Relaxed structures: PdAuAl2

The crystal structure of PdAuAl2 was changed from P-3m1 to C2/m, Fm-3m or Fmmm. The composition was held, and the atoms and the lattice relaxed within each structure's symmetry.

PdAuAl2 (P-3m1), unstable to distortion according to a learned potential, relaxed in PBEsol (VASP):
{"group": "P-3m1", "cell": {"a": 3.828, "c": 5.429}, "sites": [["Al", "2d", "1/3", "2/3", 0.2338], ["Au", "1b", 0, 0, 0.5], ["Pd", "1a", 0, 0, 0]]}

PdAuAl2 (P-3m1), unstable to distortion according to a learned potential, relaxed in LDA (GPAW):
{"group": "P-3m1", "cell": {"a": 3.799, "c": 5.4}, "sites": [["Al", "2d", "1/3", "2/3", 0.2331], ["Au", "1b", 0, 0, 0.5], ["Pd", "1a", 0, 0, 0]]}

PdAuAl2 (C2/m), relaxed in PBEsol (VASP):
{"group": "C2/m", "cell": {"a": 12.956, "b": 3.094, "c": 6.432, "beta": 101.78}, "sites": [["Al", "4i", 0.0344, 0.5, 0.7846], ["Al", "4i", 0.2261, 0, 0.8091], ["Au", "4i", 0.1441, 0.5, 0.4894], ["Pd", "4i", 0.1105, 0, 0.0984]]}

PdAuAl2 (C2/m), relaxed in TM (VASP):
{"group": "C2/m", "cell": {"a": 12.973, "b": 3.035, "c": 6.498, "beta": 101.71}, "sites": [["Al", "4i", 0.0351, 0.5, 0.7826], ["Al", "4i", 0.2251, 0, 0.8115], ["Au", "4i", 0.1446, 0.5, 0.4884], ["Pd", "4i", 0.1101, 0, 0.1003]]}

PdAuAl2 (Fm-3m), relaxed in r2SCAN (VASP):
{"group": "Fm-3m", "cell": {"a": 6.216}, "sites": [["Al", "8c", 0.25, 0.25, 0.25], ["Au", "4b", 0, 0, 0.5], ["Pd", "4a", 0, 0, 0]]}

PdAuAl2 (Fm-3m), relaxed in PBEsol (VASP):
{"group": "Fm-3m", "cell": {"a": 6.201}, "sites": [["Al", "8c", 0.25, 0.25, 0.25], ["Au", "4b", 0, 0, 0.5], ["Pd", "4a", 0, 0, 0]]}

PdAuAl2 (Fm-3m), relaxed in TM (VASP):
{"group": "Fm-3m", "cell": {"a": 6.195}, "sites": [["Al", "8c", 0.25, 0.25, 0.25], ["Au", "4b", 0, 0, 0.5], ["Pd", "4a", 0, 0, 0]]}

PdAuAl2 (P4/mmm), relaxed in PBEsol (VASP):
{"group": "P4/mmm", "cell": {"a": 4.328, "c": 3.189}, "sites": [["Al", "2e", 0, 0.5, 0.5], ["Au", "1a", 0, 0, 0], ["Pd", "1c", 0.5, 0.5, 0]]}

PdAuAl2 (P4/mmm), relaxed in LDA (GPAW):
{"group": "P4/mmm", "cell": {"a": 4.3, "c": 3.169}, "sites": [["Al", "2e", 0, 0.5, 0.5], ["Au", "1a", 0, 0, 0], ["Pd", "1c", 0.5, 0.5, 0]]}

PdAuAl2 (P4/mmm), relaxed in TM (VASP):
{"group": "P4/mmm", "cell": {"a": 4.323, "c": 3.189}, "sites": [["Al", "2e", 0, 0.5, 0.5], ["Au", "1a", 0, 0, 0], ["Pd", "1c", 0.5, 0.5, 0]]}
